Relaxed structures: Sr2ScTaO6

In Sr2ScTaO6, every Sr atom was replaced by Ca or Ba. Each began in the structure of Sr2ScTaO6, and the atoms and the lattice relaxed within its symmetry.

Sr2ScTaO6 (I4/m), relaxed in PBEsol (our DFT code):
{"group": "I4/m", "cell": {"a": 5.636, "c": 8.129}, "sites": [["O", "4e", 0, 0, 0.2557], ["O", "8h", 0.1931, 0.7057, 0.5], ["Sc", "2a", 0, 0, 0], ["Sr", "4d", 0, 0.5, 0.25], ["Ta", "2b", 0, 0, 0.5]]}

Sr2ScTaO6 (I4/m), relaxed in BEEF-vdW (VASP):
{"group": "I4/m", "cell": {"a": 5.734, "c": 8.24}, "sites": [["O", "4e", 0, 0, 0.2564], ["O", "8h", 0.1964, 0.7104, 0.5], ["Sc", "2a", 0, 0, 0], ["Sr", "4d", 0, 0.5, 0.25], ["Ta", "2b", 0, 0, 0.5]]}

Sr2ScTaO6 (I4/m), relaxed in AM05 (SIESTA):
{"group": "I4/m", "cell": {"a": 5.658, "c": 8.138}, "sites": [["O", "4e", 0, 0, 0.2559], ["O", "8h", 0.1975, 0.2896, 0.5], ["Sc", "2a", 0, 0, 0], ["Sr", "4d", 0, 0.5, 0.25], ["Ta", "2b", 0, 0, 0.5]]}

Ca2ScTaO6 (I4/m), unstable to distortion according to a learned potential, relaxed in PBEsol (our DFT code):
{"group": "I4/m", "cell": {"a": 5.515, "c": 8.02}, "sites": [["Ca", "4d", 0, 0.5, 0.25], ["O", "4e", 0, 0, 0.2545], ["O", "8h", 0.1714, 0.3156, 0.5], ["Sc", "2a", 0, 0, 0], ["Ta", "2b", 0, 0, 0.5]]}

Ca2ScTaO6 (I4/m), unstable to distortion according to a learned potential, relaxed in BEEF-vdW (VASP):
{"group": "I4/m", "cell": {"a": 5.611, "c": 8.121}, "sites": [["Ca", "4d", 0, 0.5, 0.25], ["O", "4e", 0, 0, 0.2551], ["O", "8h", 0.1737, 0.6881, 0.5], ["Sc", "2a", 0, 0, 0], ["Ta", "2b", 0, 0, 0.5]]}

Ca2ScTaO6 (I4/m), unstable to distortion according to a learned potential, relaxed in r2SCAN (our DFT code):
{"group": "I4/m", "cell": {"a": 5.538, "c": 8.044}, "sites": [["Ca", "4d", 0, 0.5, 0.25], ["O", "4e", 0, 0, 0.255], ["O", "8h", 0.1727, 0.6866, 0.5], ["Sc", "2a", 0, 0, 0], ["Ta", "2b", 0, 0, 0.5]]}

Ca2ScTaO6 (I4/m), unstable to distortion according to a learned potential, relaxed in AM05 (SIESTA):
{"group": "I4/m", "cell": {"a": 5.527, "c": 8.037}, "sites": [["Ca", "4d", 0, 0.5, 0.25], ["O", "4e", 0, 0, 0.2548], ["O", "8h", 0.1729, 0.6862, 0.5], ["Sc", "2a", 0, 0, 0], ["Ta", "2b", 0, 0, 0.5]]}

Ba2ScTaO6 (Fm-3m), relaxed in BEEF-vdW (VASP):
{"group": "Fm-3m", "cell": {"a": 8.316}, "sites": [["Ba", "8c", 0.25, 0.25, 0.25], ["O", "24e", 0, 0, 0.2574], ["Sc", "4a", 0, 0, 0], ["Ta", "4b", 0, 0, 0.5]]}

Ba2ScTaO6 (started in Fm-3m), relaxed in AM05 (SIESTA):
{"group": "I4/mmm", "cell": {"a": 5.807, "c": 8.212}, "sites": [["Ba", "4d", 0, 0.5, 0.25], ["O", "4e", 0, 0, 0.257], ["O", "8h", 0.243, 0.243, 0.5], ["Sc", "2a", 0, 0, 0], ["Ta", "2b", 0, 0, 0.5]]}

Ba2ScTaO6 (I4/m), held on the lattice of Sr2ScTaO6, relaxed in PBEsol (our DFT code):
{"group": "I4/m", "cell": {"a": 5.636, "c": 8.129}, "sites": [["Ba", "4d", 0, 0.5, 0.25], ["O", "4e", 0, 0, 0.2563], ["O", "8h", 0.2452, 0.2454, 0.5], ["Sc", "2a", 0, 0, 0], ["Ta", "2b", 0, 0, 0.5]]}
